Relaxed structures from a DFT study of interstitial Cu in ZnO (P63mc)

They can include metastable forms and reference structures, such as a clean host or a free molecule. Learned potentials proposed many of the starting structures, and made any amorphous part.

A periodic cell (CuO70Zn70, charge +2, atomic moments summing to 1 μB), relaxed in r2SCAN:
141
Lattice="9.7064 5.604 -5.2116 3.2355 11.208 5.2116 11.3242 -2.802 5.2116" pbc="T T T"
O 11.204 4.754 -3.29
O 8.054 4.687 -3.215
O 9.673 7.489 -3.23
Zn 6.471 3.732 -2.559
Zn 9.653 3.743 -2.604
Zn 8.071 6.554 -2.584
Zn 11.292 6.603 -2.598
O 13.11 3.643 -0.734
O 16.108 3.714 -0.698
O 1.606 0.969 -0.641
O 9.757 3.742 -0.63
O 6.491 3.757 -0.59
O 8.104 6.543 -0.61
O 11.345 6.514 -0.626
O 14.551 6.57 -0.632
O 9.707 9.329 -0.592
O 12.931 9.357 -0.619
O 11.32 12.139 -0.624
Zn 3.223 1.882 0.014
Zn 6.475 1.881 0
Zn 9.706 1.874 0.005
Zn 4.856 4.677 0.023
Zn 8.12 4.679 0.017
Zn 11.367 4.656 -0.025
Zn 17.795 4.678 -0.012
Zn 6.495 7.466 0.049
Zn 9.721 7.463 0.029
Zn 12.929 7.502 0.003
Zn 16.18 7.493 0.006
Zn 8.086 10.256 0.039
Zn 11.317 10.281 0.022
Zn 14.557 10.276 -0.017
Zn 12.932 13.082 -0.02
Zn 12.876 1.761 0.101
Zn 14.583 4.799 0.117
O 11.388 4.672 1.941
O 17.795 10.08 1.916
O 4.855 -0.9 1.966
O 3.221 1.889 1.99
O 6.483 1.871 1.976
O 9.755 1.897 1.968
O 12.958 1.859 2.02
O 16.169 1.875 2.039
O 1.596 4.686 2.002
O 4.854 4.685 1.999
O 8.118 4.682 2
O 14.561 4.665 2.035
O 17.773 4.655 1.952
O 16.162 7.415 1.977
O 19.407 7.428 1.981
O 6.486 7.473 2.032
O 9.718 7.469 2.012
O 12.943 7.475 1.984
O 8.089 10.27 2.023
O 11.328 10.287 2.004
O 14.585 10.294 1.973
O 9.707 13.093 1.981
O 12.963 13.097 1.967
O 16.241 13.118 2.044
Zn 16.029 15.088 2.374
Zn 17.729 11.854 2.468
Zn 11.328 0.918 2.627
Zn 4.848 0.992 2.61
Zn 8.133 1.021 2.61
Zn 6.479 3.749 2.578
Zn 3.228 3.768 2.611
Zn 9.757 3.76 2.586
Zn 11.337 6.536 2.624
Zn 17.789 6.514 2.628
Zn 21.029 6.537 2.643
Zn 4.845 6.551 2.624
Zn 6.458 9.345 2.625
Zn 9.721 9.339 2.624
Zn 12.958 9.348 2.585
Zn 16.13 9.26 2.611
Zn 19.451 9.267 2.629
Zn 8.1 12.152 2.605
Zn 11.331 12.169 2.583
Zn 14.555 12.155 2.609
Zn 14.566 0.915 2.665
Zn 12.953 3.716 2.664
Zn 16.188 3.745 2.666
Zn 8.105 6.543 2.652
Zn 14.539 6.545 2.656
Cu 17.841 14 3.509
O 17.792 12.135 4.541
O 9.686 -1.867 4.579
O 8.074 0.927 4.575
O 11.319 0.931 4.589
O 14.556 0.951 4.623
O 6.454 3.731 4.558
O 9.733 3.711 4.563
O 12.934 3.74 4.624
O 16.193 3.747 4.627
O 11.276 6.548 4.621
O 14.544 6.537 4.624
O 17.796 6.527 4.606
O 4.86 6.552 4.61
O 3.195 9.344 4.567
O 12.959 9.32 4.561
O 16.185 9.323 4.58
O 19.42 9.322 4.597
O 6.448 9.356 4.632
O 9.72 9.357 4.642
O 14.545 12.121 4.578
O 21.026 12.14 4.607
O 8.082 12.176 4.584
O 11.33 12.186 4.558
O 8.092 6.526 4.66
Zn 8.096 4.605 5.138
Zn 4.788 10.31 5.135
Zn 11.382 10.321 5.123
Zn 11.307 -0.924 5.223
Zn 9.706 1.851 5.223
Zn 12.921 1.867 5.242
Zn 11.312 4.671 5.231
Zn 14.563 4.661 5.237
Zn 6.464 7.478 5.206
Zn 12.917 7.465 5.224
Zn 16.176 7.455 5.234
Zn 14.56 10.242 5.205
Zn 17.8 10.232 5.211
Zn 8.079 10.313 5.155
Zn 21.038 10.257 5.217
Zn 22.641 13.088 5.243
Zn 9.683 7.497 5.257
Zn 19.47 13.014 5.33
O 11.486 10.38 7.117
O 11.285 4.714 7.214
O 14.548 4.672 7.213
O 12.881 7.483 7.2
O 16.163 7.472 7.214
O 14.598 10.28 7.175
O 17.814 10.289 7.176
O 9.554 7.582 7.354
Zn 9.88 9.589 7.616
Zn 12.918 3.756 7.819
Zn 14.519 6.544 7.797
Zn 13.014 9.339 7.822
Zn 16.209 9.35 7.808
Zn 11.272 6.571 7.857

A periodic cell (CuO36Zn36, charge +2, atomic moments summing to 1 μB), relaxed in r2SCAN:
73
Lattice="9.7064 0 0 4.8532 8.406 0 0 0 10.4233" pbc="T T T"
Zn 6.471 1.871 0.002
Zn 9.688 7.441 -0.001
Cu 11.298 2.76 1.148
O 3.208 1.834 1.962
O 6.481 1.85 1.976
O 9.789 1.906 1.963
O 11.294 4.585 1.954
O 4.838 4.656 1.971
O 8.042 4.663 1.963
O 6.447 7.426 1.967
O 9.696 7.437 1.972
O 12.93 7.463 1.974
Zn 4.875 0.89 2.611
Zn 8.082 0.917 2.602
Zn 6.441 3.721 2.619
Zn 4.83 6.512 2.622
Zn 8.066 6.518 2.616
Zn 11.31 6.521 2.602
Zn 1.645 0.75 2.774
Zn 3.338 3.755 2.751
Zn 9.552 3.817 2.768
O 4.847 0.91 4.568
O 8.108 0.918 4.553
O 6.455 3.724 4.583
O 4.858 6.506 4.586
O 8.071 6.517 4.582
O 11.323 6.491 4.558
O 1.616 0.908 4.675
O 3.229 3.704 4.662
O 9.687 3.72 4.671
Zn 6.474 1.851 5.183
Zn 9.704 7.437 5.183
Zn 12.943 7.439 5.181
Zn 3.256 1.829 5.271
Zn 9.693 1.839 5.269
Zn 4.862 4.658 5.271
Zn 8.044 4.672 5.262
Zn 11.32 4.655 5.267
Zn 6.464 7.419 5.272
O 6.46 1.864 7.148
O 9.678 7.434 7.149
O 12.936 7.44 7.146
O 3.232 1.837 7.248
O 9.684 1.844 7.243
O 4.817 4.643 7.237
O 11.307 4.646 7.24
O 8.057 4.656 7.223
O 6.446 7.452 7.237
Zn 1.6 0.909 7.818
Zn 4.881 0.883 7.751
Zn 8.035 0.887 7.751
Zn 3.211 3.706 7.835
Zn 6.443 3.709 7.825
Zn 9.669 3.725 7.805
Zn 4.821 6.516 7.83
Zn 8.072 6.523 7.829
Zn 11.307 6.546 7.751
O 4.942 0.863 9.737
O 8.008 0.871 9.741
O 11.317 6.611 9.736
O 6.444 3.72 9.802
O 9.691 3.724 9.819
O 4.838 6.513 9.806
O 8.074 6.537 9.805
O 1.606 0.963 9.851
O 3.162 3.68 9.878
Zn 9.559 1.804 10.205
Zn 3.384 1.745 10.268
Zn 11.28 4.812 10.25
Zn 4.834 4.653 10.421
Zn 8.047 4.677 10.41
Zn 12.946 7.445 10.422
Zn 6.45 7.456 10.416

A periodic cell (CuO70Zn70, charge +2, atomic moments summing to 1 μB), relaxed in r2SCAN:
141
Lattice="9.7064 5.604 -5.2116 3.2355 11.208 5.2116 11.3242 -2.802 5.2116" pbc="T T T"
O 9.845 7.556 -3.333
O 11.32 4.635 -3.231
O 8.111 4.694 -3.241
Zn 6.491 3.742 -2.605
Zn 9.696 3.701 -2.601
Zn 8.12 6.55 -2.637
Zn 11.376 6.418 -2.514
O 8.106 6.548 -0.678
O 11.33 12.109 -0.66
O 1.613 0.988 -0.565
O 6.432 3.736 -0.627
O 9.679 3.74 -0.63
O 12.922 3.744 -0.602
O 16.142 3.716 -0.618
O 11.321 6.537 -0.593
O 14.548 6.556 -0.639
O 9.699 9.337 -0.588
O 12.944 9.339 -0.58
Zn 3.447 1.675 -0.144
Zn 6.552 1.876 0.012
Zn 9.718 1.879 0.014
Zn 12.953 1.88 0.028
Zn 4.811 4.642 0.021
Zn 8.062 4.684 -0.011
Zn 11.288 4.654 0.024
Zn 14.546 4.691 -0.013
Zn 17.727 4.681 0.003
Zn 6.469 7.441 -0.013
Zn 9.698 7.465 0.033
Zn 12.941 7.466 0.043
Zn 16.162 7.495 0.011
Zn 8.052 10.252 0.028
Zn 11.32 10.268 0.041
Zn 14.573 10.287 0.05
Zn 12.941 13.053 -0.005
Cu 1.633 2.811 0.929
O 3.23 1.858 1.942
O 1.606 4.591 1.916
O 4.843 -0.94 1.984
O 6.47 1.882 1.978
O 9.69 1.881 1.994
O 12.951 1.892 2.042
O 16.163 1.853 2.028
O 4.863 4.669 1.984
O 8.082 4.686 1.961
O 11.3 4.684 1.986
O 14.598 4.694 1.966
O 17.829 4.672 1.977
O 6.471 7.468 1.96
O 9.696 7.467 1.988
O 12.94 7.476 2.004
O 16.171 7.495 1.982
O 19.372 7.489 1.982
O 8.086 10.247 1.988
O 11.326 10.269 2
O 14.559 10.277 2.017
O 17.785 10.284 1.998
O 9.748 13.093 1.959
O 12.955 13.062 1.969
O 16.179 13.07 1.998
Zn 12.954 3.81 2.536
Zn 8.16 12.116 2.54
Zn 4.891 0.916 2.609
Zn 8.079 0.933 2.621
Zn 14.55 0.924 2.628
Zn 11.306 0.953 2.565
Zn 6.493 3.745 2.617
Zn 16.192 3.739 2.606
Zn 9.684 3.751 2.615
Zn 4.874 6.54 2.613
Zn 8.08 6.542 2.62
Zn 17.757 6.542 2.614
Zn 11.317 6.552 2.614
Zn 14.566 6.555 2.613
Zn 6.468 9.322 2.615
Zn 9.714 9.329 2.614
Zn 12.944 9.341 2.639
Zn 16.179 9.351 2.644
Zn 19.389 9.357 2.631
Zn 11.346 12.137 2.608
Zn 14.567 12.144 2.64
Zn 17.789 12.141 2.646
Zn 16.184 14.925 2.628
Zn 3.33 3.761 2.711
Zn 20.925 6.619 2.706
O 9.572 -1.943 4.527
O 12.938 3.911 4.529
O 8.254 12.048 4.528
O 8.073 0.936 4.595
O 11.312 0.944 4.589
O 6.464 3.75 4.589
O 9.69 3.75 4.592
O 16.159 3.696 4.585
O 4.856 6.534 4.585
O 8.07 6.549 4.592
O 17.78 6.514 4.588
O 11.315 6.572 4.585
O 14.579 6.567 4.587
O 3.229 9.333 4.587
O 9.732 9.316 4.585
O 12.956 9.347 4.618
O 16.188 9.35 4.63
O 19.405 9.319 4.611
O 6.458 9.354 4.593
O 11.366 12.14 4.578
O 14.576 12.149 4.628
O 17.79 12.135 4.63
O 21.001 12.113 4.588
O 14.418 0.849 4.726
Zn 11.129 -1.004 4.96
Zn 12.857 2.12 5.027
Zn 9.669 1.893 5.221
Zn 8.069 4.692 5.235
Zn 11.269 4.734 5.213
Zn 14.605 4.724 5.219
Zn 6.456 7.48 5.234
Zn 9.69 7.464 5.224
Zn 12.947 7.469 5.203
Zn 16.188 7.48 5.233
Zn 8.118 10.194 5.219
Zn 21.042 10.245 5.195
Zn 4.835 10.261 5.219
Zn 11.325 10.28 5.204
Zn 14.565 10.278 5.236
Zn 17.805 10.273 5.249
Zn 22.62 13.018 5.211
Zn 19.409 13.067 5.246
O 11.319 4.633 7.189
O 14.56 4.638 7.188
O 12.933 7.426 7.183
O 9.699 7.453 7.203
O 16.17 7.466 7.221
O 11.288 10.285 7.184
O 14.541 10.264 7.252
O 17.814 10.262 7.264
Zn 12.877 9.297 7.735
Zn 12.941 3.731 7.799
Zn 11.31 6.512 7.822
Zn 14.551 6.514 7.824
Zn 9.698 9.315 7.826
Zn 16.174 9.326 7.812

A periodic cell (CuO36Zn36, charge +1), relaxed in r2SCAN:
73
Lattice="9.7064 0 0 4.8532 8.406 0 0 0 10.4233" pbc="T T T"
Zn 6.453 1.856 0.021
Zn 9.735 1.858 0.018
Zn 4.877 4.616 0
Cu 12.95 8.345 0.888
O 3.239 1.855 1.954
O 6.502 1.881 2.018
O 9.686 1.883 2.014
O 4.851 4.688 1.968
O 8.091 4.674 1.966
O 11.332 4.688 1.965
O 6.454 7.462 1.962
O 9.73 7.462 1.961
O 12.949 7.535 2.495
Zn 1.617 0.93 2.575
Zn 4.86 0.931 2.574
Zn 3.238 3.722 2.565
Zn 6.47 3.767 2.599
Zn 9.711 3.769 2.6
Zn 8.092 6.543 2.562
Zn 4.897 6.511 2.684
Zn 11.29 6.514 2.679
Zn 8.098 1.161 2.953
O 1.623 0.93 4.549
O 4.854 0.931 4.548
O 3.241 3.7 4.535
O 8.093 6.511 4.533
O 6.492 3.714 4.569
O 9.691 3.714 4.569
O 4.884 6.499 4.683
O 11.302 6.499 4.678
O 8.093 0.953 4.86
Zn 3.239 1.848 5.197
Zn 4.853 4.598 5.176
Zn 11.333 4.597 5.17
Zn 8.092 4.667 5.209
Zn 12.946 7.424 5.199
Zn 6.519 7.482 5.167
Zn 9.668 7.482 5.163
Zn 6.395 1.89 5.266
Zn 9.79 1.891 5.267
O 4.864 4.541 7.146
O 11.319 4.542 7.14
O 6.535 7.487 7.137
O 9.645 7.489 7.133
O 3.237 1.835 7.17
O 6.447 1.835 7.23
O 9.736 1.837 7.23
O 8.091 4.654 7.188
O 12.945 7.361 7.304
Zn 5.028 6.401 7.591
Zn 11.153 6.403 7.582
Zn 8.093 0.925 7.662
Zn 1.645 0.91 7.84
Zn 4.829 0.91 7.84
Zn 3.237 3.683 7.828
Zn 6.498 3.699 7.84
Zn 9.685 3.701 7.84
Zn 8.093 6.514 7.84
Zn 12.944 7.105 9.404
O 4.988 6.402 9.614
O 11.195 6.405 9.609
O 8.094 0.875 9.72
O 1.615 0.905 9.81
O 4.866 0.905 9.809
O 3.24 3.715 9.8
O 6.498 3.689 9.806
O 9.689 3.692 9.807
O 8.091 6.526 9.802
Zn 3.24 1.835 10.41
Zn 11.31 4.62 10.421
Zn 8.093 4.664 10.422
Zn 6.455 7.439 10.413
Zn 9.729 7.438 10.412

A periodic cell (CuO36Zn36, charge +2, net moment 1 μB), relaxed in HSE06:
73
Lattice="9.7064 0 0 4.8532 8.406 0 0 0 10.4233" pbc="T T T"
Zn 3.176 1.823 0.035
Zn 6.43 1.857 0.007
Zn 4.831 4.609 0.003
Zn 8.073 4.66 0.009
Zn 11.356 4.675 0.008
Zn 9.727 7.491 0.008
Cu 0.076 0.041 0.932
O 9.71 1.868 1.939
O 6.439 7.494 1.926
O 13.157 7.593 1.88
O 3.237 1.867 1.994
O 6.465 1.876 1.976
O 4.859 4.653 1.973
O 8.101 4.687 1.972
O 11.363 4.707 1.975
O 9.75 7.489 1.975
Zn 4.857 0.953 2.633
Zn 3.252 3.728 2.629
Zn 6.48 3.738 2.61
Zn 9.733 3.778 2.603
Zn 8.122 6.554 2.595
Zn 11.372 6.569 2.578
Zn 1.694 0.994 2.741
Zn 8.031 1.038 2.723
Zn 4.904 6.427 2.724
O 11.379 6.571 4.53
O 4.848 0.959 4.597
O 8.097 0.954 4.65
O 3.252 3.716 4.593
O 6.473 3.732 4.575
O 9.725 3.736 4.565
O 8.09 6.561 4.556
O 1.613 0.934 4.659
O 4.873 6.529 4.651
Zn 4.862 4.636 5.246
Zn 8.09 4.676 5.155
Zn 11.353 4.689 5.157
Zn 9.733 7.486 5.155
Zn 3.244 1.871 5.284
Zn 6.454 1.886 5.253
Zn 9.715 1.898 5.272
Zn 6.495 7.469 5.269
Zn 12.965 7.486 5.253
O 8.066 4.654 7.128
O 11.346 4.667 7.129
O 9.716 7.485 7.127
O 6.452 1.858 7.227
O 4.841 4.634 7.218
O 12.945 7.469 7.24
O 3.181 1.829 7.267
O 9.699 1.876 7.265
O 6.474 7.456 7.262
Zn 9.709 3.795 7.716
Zn 8.143 6.507 7.716
Zn 11.291 6.516 7.732
Zn 4.833 0.917 7.824
Zn 8.065 0.939 7.805
Zn 3.214 3.715 7.824
Zn 6.476 3.729 7.821
Zn 4.847 6.492 7.785
Zn 1.572 0.904 7.866
O 9.718 3.888 9.706
O 8.222 6.472 9.707
O 11.257 6.497 9.726
O 4.805 0.933 9.808
O 8.114 0.917 9.845
O 3.208 3.679 9.808
O 6.477 3.723 9.806
O 4.853 6.517 9.813
O 1.423 0.817 10.004
Zn 6.633 7.238 10.227
Zn 12.822 7.377 10.191
Zn 9.609 2.138 10.258

A periodic cell (CuO36Zn36, charge +1), relaxed in HSE06:
73
Lattice="9.7064 0 0 4.8532 8.406 0 0 0 10.4233" pbc="T T T"
Zn 8.07 4.597 0.057
Zn 9.759 7.523 0.054
O 3.27 1.911 1.927
O 9.608 1.931 1.928
O 4.829 4.607 1.924
O 12.831 7.518 1.928
O 6.439 1.879 1.97
O 8.046 4.659 2.02
O 11.302 4.675 1.98
O 9.691 7.505 2.016
O 6.38 7.515 2.082
Zn 1.587 1.135 2.375
Zn 4.653 6.451 2.375
Zn 8.085 6.535 2.452
Zn 4.836 0.961 2.631
Zn 8.046 0.952 2.61
Zn 3.209 3.745 2.628
Zn 6.433 3.726 2.631
Zn 9.681 3.764 2.63
Zn 11.28 6.535 2.63
Zn 6.164 7.651 4.161
O 1.567 1.099 4.403
O 4.688 6.497 4.401
O 8.023 6.57 4.518
O 4.827 0.943 4.604
O 8.074 0.94 4.587
O 3.224 3.741 4.593
O 6.448 3.752 4.603
O 9.678 3.771 4.598
O 11.278 6.542 4.598
Zn 3.197 1.866 5.202
Zn 6.448 1.88 5.205
Zn 9.674 1.905 5.211
Zn 4.835 4.703 5.2
Zn 8.068 4.65 5.219
Zn 11.317 4.673 5.208
Zn 9.71 7.497 5.216
Zn 12.895 7.479 5.208
Cu 7.221 7.033 6.098
O 3.213 1.848 7.177
O 6.457 1.869 7.174
O 9.716 1.85 7.182
O 4.854 4.688 7.176
O 8.105 4.684 7.221
O 11.325 4.662 7.177
O 9.696 7.441 7.216
O 12.955 7.463 7.178
O 6.521 7.438 7.694
Zn 4.845 0.926 7.799
Zn 8.074 0.935 7.784
Zn 3.237 3.728 7.775
Zn 6.467 3.735 7.8
Zn 9.725 3.715 7.805
Zn 11.343 6.522 7.803
Zn 1.611 0.974 7.9
Zn 4.81 6.513 7.894
Zn 8.274 6.423 8.156
O 3.208 3.75 9.748
O 4.85 0.936 9.774
O 8.055 0.95 9.755
O 6.466 3.737 9.775
O 9.692 3.764 9.778
O 11.291 6.535 9.775
O 1.597 0.979 9.899
O 4.804 6.533 9.891
O 8.1 6.528 10.059
Zn 3.264 1.904 10.377
Zn 6.454 1.878 10.416
Zn 9.641 1.903 10.378
Zn 4.835 4.628 10.376
Zn 11.317 4.676 10.419
Zn 6.426 7.497 10.396
Zn 12.879 7.508 10.38

A periodic cell (CuO36Zn36, net moment 1 μB), relaxed in HSE06:
73
Lattice="9.7064 0 0 4.8532 8.406 0 0 0 10.4233" pbc="T T T"
Cu 0.002 0.003 1.312
O 3.263 1.88 1.96
O 6.451 1.881 1.96
O 9.709 1.897 1.975
O 4.857 4.641 1.96
O 8.091 4.668 1.968
O 11.328 4.667 1.967
O 6.497 7.456 1.975
O 9.709 7.471 1.967
O 12.919 7.455 1.976
Zn 4.856 0.926 2.6
Zn 3.233 3.737 2.6
Zn 6.477 3.736 2.601
Zn 9.708 3.764 2.609
Zn 8.116 6.521 2.608
Zn 11.299 6.519 2.609
Zn 1.735 0.998 2.708
Zn 7.974 0.993 2.709
Zn 4.852 6.405 2.707
O 1.634 0.94 4.631
O 4.86 0.939 4.572
O 8.085 0.939 4.632
O 3.246 3.735 4.572
O 6.473 3.734 4.573
O 9.711 3.737 4.577
O 4.858 6.527 4.631
O 8.094 6.538 4.576
O 11.328 6.538 4.577
Zn 3.267 1.883 5.236
Zn 6.454 1.883 5.238
Zn 9.713 1.883 5.224
Zn 4.86 4.644 5.237
Zn 8.09 4.669 5.196
Zn 11.336 4.668 5.195
Zn 6.489 7.466 5.223
Zn 9.712 7.479 5.195
Zn 12.936 7.465 5.225
O 3.248 1.872 7.197
O 6.468 1.871 7.199
O 9.71 1.873 7.197
O 4.857 4.66 7.198
O 8.084 4.664 7.165
O 11.336 4.663 7.164
O 6.479 7.468 7.196
O 9.709 7.481 7.164
O 12.94 7.467 7.197
Zn 1.627 0.936 7.788
Zn 4.856 0.927 7.822
Zn 8.087 0.935 7.792
Zn 3.234 3.737 7.822
Zn 6.477 3.736 7.823
Zn 9.709 3.755 7.774
Zn 4.856 6.53 7.791
Zn 8.108 6.526 7.774
Zn 11.308 6.525 7.773
O 1.625 0.936 9.777
O 4.86 0.932 9.795
O 8.098 0.933 9.782
O 3.24 3.739 9.794
O 6.479 3.738 9.795
O 9.711 3.789 9.752
O 4.859 6.541 9.78
O 8.137 6.513 9.752
O 11.284 6.513 9.751
Zn 9.717 1.963 10.299
Zn 6.558 7.431 10.301
Zn 12.865 7.425 10.298
Zn 3.246 1.872 10.405
Zn 6.478 1.87 10.406
Zn 4.861 4.671 10.405
Zn 8.089 4.669 10.417
Zn 11.337 4.668 10.417
Zn 9.712 7.48 10.417

A periodic cell (CuO36Zn36, charge +2, net moment 1 μB), relaxed in DD-RSH-CAM:
73
Lattice="9.7064 0 0 4.8532 8.406 0 0 0 10.4233" pbc="T T T"
Zn 3.193 1.836 0.036
Zn 6.439 1.86 0.013
Zn 4.837 4.624 0.009
Zn 8.077 4.662 0.007
Zn 11.349 4.674 0.008
Zn 9.723 7.486 0.008
Cu 0.059 0.035 0.925
O 9.71 1.84 1.928
O 6.424 7.502 1.918
O 13.137 7.582 1.876
O 3.238 1.867 1.997
O 6.466 1.874 1.983
O 4.858 4.657 1.981
O 8.098 4.681 1.973
O 11.354 4.699 1.975
O 9.742 7.482 1.976
Zn 4.857 0.948 2.627
Zn 3.25 3.729 2.625
Zn 6.475 3.736 2.612
Zn 9.727 3.764 2.601
Zn 8.113 6.549 2.595
Zn 11.375 6.569 2.575
Zn 1.698 0.989 2.741
Zn 8.028 1.025 2.726
Zn 4.896 6.434 2.726
O 11.376 6.567 4.534
O 4.85 0.956 4.595
O 3.253 3.718 4.592
O 6.468 3.73 4.579
O 9.721 3.726 4.565
O 8.083 6.558 4.559
O 1.617 0.934 4.661
O 8.095 0.95 4.655
O 4.869 6.53 4.655
Zn 4.86 4.639 5.25
Zn 8.087 4.671 5.152
Zn 11.349 4.682 5.151
Zn 9.728 7.484 5.15
Zn 3.248 1.873 5.279
Zn 6.453 1.884 5.254
Zn 9.714 1.89 5.274
Zn 6.491 7.469 5.272
Zn 12.959 7.481 5.259
O 8.069 4.656 7.127
O 11.345 4.665 7.126
O 9.715 7.485 7.125
O 6.46 1.859 7.232
O 4.845 4.647 7.226
O 3.192 1.837 7.265
O 9.703 1.88 7.271
O 6.481 7.458 7.269
O 12.942 7.468 7.252
Zn 9.71 3.799 7.718
Zn 8.146 6.505 7.718
Zn 11.285 6.512 7.727
Zn 4.839 0.918 7.823
Zn 8.072 0.939 7.807
Zn 3.218 3.722 7.823
Zn 6.477 3.732 7.821
Zn 4.852 6.504 7.794
Zn 1.584 0.911 7.858
O 9.715 3.882 9.709
O 8.216 6.472 9.71
O 11.248 6.491 9.722
O 4.816 0.929 9.811
O 3.212 3.694 9.811
O 6.477 3.727 9.809
O 4.855 6.547 9.835
O 8.129 0.91 9.858
O 1.439 0.827 9.989
Zn 9.633 2.127 10.229
Zn 6.643 7.269 10.214
Zn 12.805 7.374 10.169

A periodic cell (CuO36Zn36, charge +1), relaxed in DD-RSH-CAM:
73
Lattice="9.7064 0 0 4.8532 8.406 0 0 0 10.4233" pbc="T T T"
Zn 8.069 4.601 0.057
Zn 9.755 7.521 0.057
O 3.268 1.912 1.931
O 9.611 1.927 1.93
O 4.824 4.61 1.929
O 12.839 7.514 1.929
O 6.441 1.879 1.969
O 8.05 4.653 2.021
O 11.299 4.679 1.977
O 9.694 7.504 2.02
O 6.391 7.513 2.096
Zn 1.588 1.133 2.378
Zn 4.661 6.454 2.381
Zn 8.098 6.525 2.454
Zn 4.837 0.964 2.623
Zn 8.044 0.952 2.603
Zn 3.206 3.746 2.621
Zn 6.43 3.725 2.623
Zn 9.683 3.758 2.625
Zn 11.287 6.537 2.625
Zn 6.202 7.625 4.151
O 1.572 1.079 4.406
O 4.704 6.501 4.406
O 8.019 6.575 4.522
O 4.826 0.944 4.597
O 8.074 0.941 4.583
O 3.221 3.742 4.589
O 6.447 3.751 4.597
O 9.679 3.765 4.596
O 11.284 6.543 4.596
Zn 3.198 1.87 5.201
Zn 6.448 1.879 5.207
Zn 9.68 1.894 5.209
Zn 8.068 4.646 5.211
Zn 4.831 4.698 5.2
Zn 11.315 4.673 5.209
Zn 9.715 7.499 5.21
Zn 12.905 7.479 5.207
Cu 7.213 7.039 6.107
O 3.209 1.852 7.181
O 6.454 1.871 7.177
O 9.713 1.854 7.186
O 4.849 4.692 7.18
O 8.099 4.693 7.216
O 11.318 4.667 7.178
O 9.687 7.442 7.214
O 12.953 7.463 7.183
O 6.517 7.442 7.711
Zn 4.841 0.927 7.795
Zn 8.071 0.936 7.783
Zn 3.23 3.732 7.774
Zn 6.464 3.74 7.796
Zn 9.716 3.721 7.799
Zn 11.336 6.527 7.798
Zn 1.608 0.975 7.905
Zn 4.809 6.517 7.902
Zn 8.258 6.433 8.149
O 3.211 3.75 9.748
O 4.847 0.936 9.774
O 8.057 0.951 9.757
O 6.465 3.737 9.775
O 9.687 3.763 9.775
O 11.289 6.538 9.774
O 1.596 0.977 9.904
O 4.804 6.534 9.9
O 8.105 6.527 10.056
Zn 3.261 1.905 10.382
Zn 6.452 1.877 10.412
Zn 9.642 1.905 10.382
Zn 4.834 4.629 10.381
Zn 11.313 4.675 10.412
Zn 6.43 7.494 10.394
Zn 12.876 7.507 10.382

A periodic cell (CuO36Zn36, net moment 1 μB), relaxed in DD-RSH-CAM:
73
Lattice="9.7064 0 0 4.8532 8.406 0 0 0 10.4233" pbc="T T T"
Cu 0.003 0.001 1.241
O 3.258 1.879 1.968
O 6.457 1.879 1.968
O 9.711 1.886 1.97
O 4.858 4.648 1.968
O 8.092 4.67 1.97
O 11.33 4.669 1.97
O 6.49 7.464 1.97
O 9.71 7.473 1.97
O 12.931 7.463 1.972
Zn 4.857 0.931 2.601
Zn 3.237 3.737 2.601
Zn 6.477 3.737 2.602
Zn 9.71 3.757 2.605
Zn 8.111 6.527 2.605
Zn 11.308 6.526 2.605
Zn 1.723 0.992 2.701
Zn 7.99 0.99 2.702
Zn 4.855 6.421 2.701
O 1.63 0.938 4.629
O 4.858 0.94 4.576
O 8.085 0.938 4.629
O 3.246 3.732 4.576
O 6.47 3.732 4.577
O 9.71 3.731 4.577
O 4.857 6.528 4.629
O 8.089 6.54 4.576
O 11.332 6.54 4.577
Zn 3.261 1.88 5.238
Zn 6.455 1.879 5.239
Zn 9.711 1.879 5.23
Zn 4.858 4.646 5.238
Zn 8.089 4.667 5.189
Zn 11.334 4.667 5.189
Zn 6.485 7.466 5.229
Zn 9.711 7.477 5.189
Zn 12.937 7.466 5.23
O 3.246 1.871 7.204
O 6.471 1.871 7.205
O 9.711 1.874 7.206
O 4.858 4.663 7.204
O 8.084 4.665 7.161
O 11.338 4.664 7.161
O 6.481 7.469 7.205
O 9.711 7.482 7.161
O 12.941 7.469 7.206
Zn 1.627 0.936 7.798
Zn 4.858 0.929 7.82
Zn 8.089 0.936 7.8
Zn 3.236 3.738 7.82
Zn 6.479 3.738 7.821
Zn 9.711 3.76 7.766
Zn 4.858 6.532 7.799
Zn 8.113 6.526 7.767
Zn 11.307 6.525 7.766
O 9.71 3.793 9.747
O 8.141 6.51 9.748
O 11.279 6.51 9.747
O 1.615 0.93 9.793
O 4.858 0.93 9.797
O 8.102 0.929 9.796
O 3.237 3.737 9.797
O 6.479 3.737 9.798
O 4.858 6.546 9.794
Zn 9.713 1.976 10.293
Zn 6.569 7.419 10.295
Zn 12.853 7.417 10.293
Zn 3.243 1.869 10.41
Zn 6.474 1.869 10.411
Zn 4.858 4.667 10.41
Zn 8.089 4.668 10.418
Zn 11.333 4.668 10.417
Zn 9.711 7.477 10.417
